Ta5Nb3C2N2 (Pm)

Ta5Nb3C2N2 was built from Nb4CN (P21/m; itself made from Nb2N by substitution) by replacing 62.5% of the Nb by Ta in an ordered pattern.

Our DFT code relaxed the cell in r2SCAN, with our DFT code's soft PAW datasets, plane waves to 500 eV, Gaussian smearing of 0.1 eV. A copy was also relaxed with the machine-learned potential PET-OMat-S.

Computing times, on virtual CPUs of a shared Intel Xeon (Granite Rapids) server
Method | k-points | One run
r2SCAN (our DFT code) | 6×10×3 | 4.8 min on 1 CPU
r2SCAN (GPAW) | 6×10×3 | not given
MS2 (VASP) | 6×10×3 | not given
PET-OMat-S | n/a | under 1 s on 1 CPU
One run is the wall time to compute the 12-atom cell from scratch, at fixed geometry with those k-points, plus any analysis of its bands, orbitals and charges, which differs between methods.

The formation energy's elemental references include diamond-cubic C. The density of states is a broadened average over interpolated bands, and can be 20% or more from the value at the Fermi level itself.

Monoclinic, Pm (No. 6), with a = 4.908 Å, b = 3.107 Å, c = 10.779 Å, β = 90.1°
C 1a (0.501, 0, 0.6245), 1b (0.499, 1/2, 0.3756)
N 1b (0.504, 1/2, 0.8750), 1a (0.500, 0, 0.1250)
Ta 1a (0.748, 0, 0.7924), 1b (0.752, 1/2, 0.5419), 1a (0.248, 0, 0.4581), 1b (0.251, 1/2, 0.2071), 1b (0.751, 1/2, 0.0420)
Nb 1b (0.246, 1/2, 0.7095), 1a (0.755, 0, 0.2913), 1a (0.245, 0, 0.9576)

Method | Formation energy (eV/atom) | Volume per atom (Å³) | Bulk modulus (GPa) | Density of states within 0.4 eV of E_F (states/eV per atom)
r2SCAN | −0.818 | 13.70 | n/a | 0.37
PET-OMat-S | −0.717 | 13.88 | 233 | n/a

It has no band gap in r2SCAN, and the states at the Fermi level are mainly Ta d and Nb d.

At 0 K, PET-OMat-S finds no imaginary vibration in a supercell of 48 atoms. Its r2SCAN energy of mixing from Nb4CN and Ta4CN in the P21/m structure is −6 meV/atom.